Relaxed structures: Ca2Pt3PdAl4

In Ca2Pt3PdAl4, one Pt atom in 12 (4-fold site) was replaced by Ag, Ir or Au. All runs used one cell of 40 atoms, in which the atoms and the lattice relaxed.

Ag substituting for Pt (4-fold site) in Ca2Pt3PdAl4 (P-4m2), 1 in 12, relaxed in r2SCAN:
{"group": "I-4m2", "cell": {"a": 8.634, "c": 20.226}, "sites": [["Ag", "2a", 0, 0, 0], ["Al", "2c", 0, 0.5, 0.25], ["Al", "2d", 0, 0.5, 0.75], ["Al", "4e", 0, 0, 0.2501], ["Al", "8h", 0.2497, 0.2503, 0.25], ["Al", "8i", 0, 0.249, 0.5615], ["Al", "8i", 0, 0.26, 0.0639], ["Ca", "8i", 0, 0.2462, 0.3767], ["Ca", "8i", 0, 0.2526, 0.8761], ["Pd", "8g", 0.248, 0.248, 0], ["Pt", "2b", 0, 0, 0.5], ["Pt", "4f", 0, 0.5, 0.5015], ["Pt", "8i", 0, 0.2492, 0.1847], ["Pt", "8i", 0, 0.2503, 0.6841]]}

Ag substituting for Pt (4-fold site) in Ca2Pt3PdAl4 (P-4m2), 1 in 12, relaxed in PBEsol:
{"group": "I-4m2", "cell": {"a": 8.556, "c": 20.318}, "sites": [["Ag", "2a", 0, 0, 0], ["Al", "2c", 0, 0.5, 0.25], ["Al", "2d", 0, 0.5, 0.75], ["Al", "4e", 0, 0, 0.2501], ["Al", "8h", 0.2497, 0.2503, 0.25], ["Al", "8i", 0, 0.249, 0.5622], ["Al", "8i", 0, 0.259, 0.0641], ["Ca", "8i", 0, 0.2466, 0.3768], ["Ca", "8i", 0, 0.2525, 0.8761], ["Pd", "8g", 0.2484, 0.2484, 0], ["Pt", "2b", 0, 0, 0.5], ["Pt", "4f", 0, 0.5, 0.5016], ["Pt", "8i", 0, 0.2494, 0.1843], ["Pt", "8i", 0, 0.2502, 0.6838]]}

Ir substituting for Pt (4-fold site) in Ca2Pt3PdAl4 (P-4m2), 1 in 12, relaxed in r2SCAN:
{"group": "I-4m2", "cell": {"a": 8.547, "c": 20.409}, "sites": [["Al", "2c", 0, 0.5, 0.25], ["Al", "2d", 0, 0.5, 0.75], ["Al", "4e", 0, 0, 0.2503], ["Al", "8h", 0.2494, 0.2506, 0.75], ["Al", "8i", 0, 0.247, 0.062], ["Al", "8i", 0, 0.2508, 0.5624], ["Ca", "8i", 0, 0.2477, 0.8776], ["Ca", "8i", 0, 0.2509, 0.3768], ["Ir", "2a", 0, 0, 0], ["Pd", "8g", 0.2496, 0.2496, 0.5], ["Pt", "2b", 0, 0, 0.5], ["Pt", "4f", 0, 0.5, 0.0008], ["Pt", "8i", 0, 0.2501, 0.6833], ["Pt", "8i", 0, 0.2504, 0.1837]]}

Ir substituting for Pt (4-fold site) in Ca2Pt3PdAl4 (P-4m2), 1 in 12, relaxed in PBEsol:
{"group": "I-4m2", "cell": {"a": 8.412, "c": 20.741}, "sites": [["Al", "2c", 0, 0.5, 0.25], ["Al", "2d", 0, 0.5, 0.75], ["Al", "4e", 0, 0, 0.2503], ["Al", "8h", 0.2495, 0.2505, 0.75], ["Al", "8i", 0, 0.2471, 0.0633], ["Al", "8i", 0, 0.2506, 0.5636], ["Ca", "8i", 0, 0.2477, 0.877], ["Ca", "8i", 0, 0.251, 0.3763], ["Ir", "2a", 0, 0, 0], ["Pd", "8g", 0.2495, 0.2495, 0.5], ["Pt", "2b", 0, 0, 0.5], ["Pt", "4f", 0, 0.5, 0.0006], ["Pt", "8i", 0, 0.2503, 0.6826], ["Pt", "8i", 0, 0.2503, 0.183]]}

Au substituting for Pt (4-fold site) in Ca2Pt3PdAl4 (P-4m2), 1 in 12, relaxed in r2SCAN:
{"group": "I-4m2", "cell": {"a": 8.634, "c": 20.201}, "sites": [["Al", "2c", 0, 0.5, 0.25], ["Al", "2d", 0, 0.5, 0.75], ["Al", "4e", 0, 0, 0.2499], ["Al", "8h", 0.2498, 0.2502, 0.75], ["Al", "8i", 0, 0.2494, 0.0617], ["Al", "8i", 0, 0.2567, 0.5631], ["Au", "2b", 0, 0, 0.5], ["Ca", "8i", 0, 0.2477, 0.8769], ["Ca", "8i", 0, 0.2516, 0.3764], ["Pd", "8g", 0.2498, 0.2498, 0.5], ["Pt", "2a", 0, 0, 0], ["Pt", "4f", 0, 0.5, 0.0011], ["Pt", "8i", 0, 0.2496, 0.6845], ["Pt", "8i", 0, 0.2503, 0.1841]]}

Au substituting for Pt (4-fold site) in Ca2Pt3PdAl4 (P-4m2), 1 in 12, relaxed in PBEsol:
{"group": "I-4m2", "cell": {"a": 8.556, "c": 20.297}, "sites": [["Al", "2c", 0, 0.5, 0.25], ["Al", "2d", 0, 0.5, 0.75], ["Al", "4e", 0, 0, 0.2501], ["Al", "8h", 0.2499, 0.2501, 0.25], ["Al", "8i", 0, 0.2493, 0.5624], ["Al", "8i", 0, 0.2565, 0.0636], ["Au", "2a", 0, 0, 0], ["Ca", "8i", 0, 0.2478, 0.3769], ["Ca", "8i", 0, 0.2516, 0.8764], ["Pd", "8g", 0.2499, 0.2499, 0], ["Pt", "2b", 0, 0, 0.5], ["Pt", "4f", 0, 0.5, 0.5012], ["Pt", "8i", 0, 0.2496, 0.1842], ["Pt", "8i", 0, 0.2502, 0.6838]]}
